Relaxed structures: Sc2Ti4O11

In Sc2Ti4O11, a fraction x of the Sc atoms was replaced by Sb. Every composition used one cell of 17 atoms with 2 of these sites, and the atoms and the lattice relaxed.

Sc2Ti4O11 (C2/m), relaxed in optPBE-vdW (VASP):
{"group": "C2/m", "cell": {"a": 15.168, "b": 3.58, "c": 9.806, "beta": 129.06}, "sites": [["O", "2a", 0, 0, 0], ["O", "4i", 0.0474, 0, 0.4222], ["O", "4i", 0.1412, 0.5, 0.6726], ["O", "4i", 0.1444, 0, 0.9172], ["O", "4i", 0.1896, 0, 0.3647], ["O", "4i", 0.207, 0.5, 0.1752], ["Sc", "4i", 0.1411, 0.5, 0.4463], ["Ti", "4i", 0.1138, 0, 0.7097], ["Ti", "4i", 0.1536, 0, 0.1189]]}

Sc2Ti4O11 (C2/m), relaxed in r2SCAN+D3(BJ)-ATM (our DFT code):
{"group": "C2/m", "cell": {"a": 14.969, "b": 3.557, "c": 9.662, "beta": 129.29}, "sites": [["O", "2a", 0, 0, 0], ["O", "4i", 0.0477, 0, 0.4239], ["O", "4i", 0.1427, 0.5, 0.6739], ["O", "4i", 0.1448, 0, 0.9172], ["O", "4i", 0.1894, 0, 0.365], ["O", "4i", 0.207, 0.5, 0.1762], ["Sc", "4i", 0.1403, 0.5, 0.4441], ["Ti", "4i", 0.1149, 0, 0.7088], ["Ti", "4i", 0.1544, 0, 0.1197]]}

ScSbTi4O11 (Cm), relaxed in PBEsol (our DFT code):
{"group": "Cm", "cell": {"a": 14.854, "b": 3.688, "c": 9.899, "beta": 131.75}, "sites": [["O", "2a", 0.0597, 0, 0.6632], ["O", "2a", 0.1446, 0.5, 0.5825], ["O", "2a", 0.1446, 0, 0.3704], ["O", "2a", 0.1946, 0, 0.0329], ["O", "2a", 0.2064, 0.5, 0.2408], ["O", "2a", 0.2946, 0.5, 0.9648], ["O", "2a", 0.2972, 0, 0.7578], ["O", "2a", 0.362, 0, 0.3977], ["O", "2a", 0.366, 0.5, 0.6349], ["O", "2a", 0.4444, 0.5, 0.3184], ["O", "2a", 0.4963, 0.5, 0.0039], ["Sb", "2a", 0.1218, 0.5, 0.851], ["Sc", "2a", 0.3689, 0, 0.1809], ["Ti", "2a", 0.1206, 0, 0.5271], ["Ti", "2a", 0.157, 0, 0.2017], ["Ti", "2a", 0.3385, 0.5, 0.7979], ["Ti", "2a", 0.3827, 0.5, 0.4739]]}

ScSbTi4O11 (Cm), relaxed in r2SCAN (our DFT code):
{"group": "Cm", "cell": {"a": 14.897, "b": 3.695, "c": 9.942, "beta": 131.85}, "sites": [["O", "2a", 0.0606, 0, 0.4576], ["O", "2a", 0.1448, 0.5, 0.7106], ["O", "2a", 0.1457, 0, 0.9202], ["O", "2a", 0.1945, 0, 0.3558], ["O", "2a", 0.2068, 0.5, 0.1722], ["O", "2a", 0.2914, 0.5, 0.6213], ["O", "2a", 0.2973, 0, 0.836], ["O", "2a", 0.3627, 0, 0.3258], ["O", "2a", 0.3666, 0.5, 0.0976], ["O", "2a", 0.4446, 0.5, 0.5715], ["O", "2a", 0.4956, 0.5, 0.9862], ["Sb", "2a", 0.1214, 0.5, 0.39], ["Sc", "2a", 0.3689, 0, 0.5579], ["Ti", "2a", 0.1204, 0, 0.7148], ["Ti", "2a", 0.1568, 0, 0.1113], ["Ti", "2a", 0.3385, 0.5, 0.8798], ["Ti", "2a", 0.3835, 0.5, 0.2912]]}

ScSbTi4O11 (Cm), relaxed in optPBE-vdW (VASP):
{"group": "Cm", "cell": {"a": 15.077, "b": 3.724, "c": 10.061, "beta": 131.84}, "sites": [["O", "2a", 0.0596, 0, 0.457], ["O", "2a", 0.1443, 0.5, 0.7097], ["O", "2a", 0.1456, 0, 0.9203], ["O", "2a", 0.1946, 0, 0.3553], ["O", "2a", 0.2066, 0.5, 0.1715], ["O", "2a", 0.2934, 0.5, 0.6239], ["O", "2a", 0.2972, 0, 0.8362], ["O", "2a", 0.3632, 0, 0.3262], ["O", "2a", 0.3671, 0.5, 0.0975], ["O", "2a", 0.4449, 0.5, 0.5729], ["O", "2a", 0.4959, 0.5, 0.9871], ["Sb", "2a", 0.1213, 0.5, 0.3915], ["Sc", "2a", 0.3685, 0, 0.557], ["Ti", "2a", 0.1196, 0, 0.7147], ["Ti", "2a", 0.1565, 0, 0.111], ["Ti", "2a", 0.3386, 0.5, 0.8784], ["Ti", "2a", 0.3831, 0.5, 0.2897]]}

ScSbTi4O11 (Cm), relaxed in r2SCAN+D3(BJ)-ATM (our DFT code):
{"group": "Cm", "cell": {"a": 14.851, "b": 3.69, "c": 9.904, "beta": 131.82}, "sites": [["O", "2a", 0.0046, 0, 0.9936], ["O", "2a", 0.055, 0, 0.683], ["O", "2a", 0.1333, 0, 0.3642], ["O", "2a", 0.1369, 0.5, 0.6009], ["O", "2a", 0.2025, 0.5, 0.2401], ["O", "2a", 0.2091, 0, 0.0383], ["O", "2a", 0.2932, 0, 0.7596], ["O", "2a", 0.3061, 0.5, 0.9678], ["O", "2a", 0.3522, 0.5, 0.6266], ["O", "2a", 0.3553, 0, 0.4205], ["O", "2a", 0.4393, 0.5, 0.3359], ["Sb", "2a", 0.3798, 0, 0.1477], ["Sc", "2a", 0.1314, 0.5, 0.8223], ["Ti", "2a", 0.1166, 0, 0.5249], ["Ti", "2a", 0.1618, 0, 0.2028], ["Ti", "2a", 0.343, 0.5, 0.7979], ["Ti", "2a", 0.3797, 0.5, 0.4739]]}
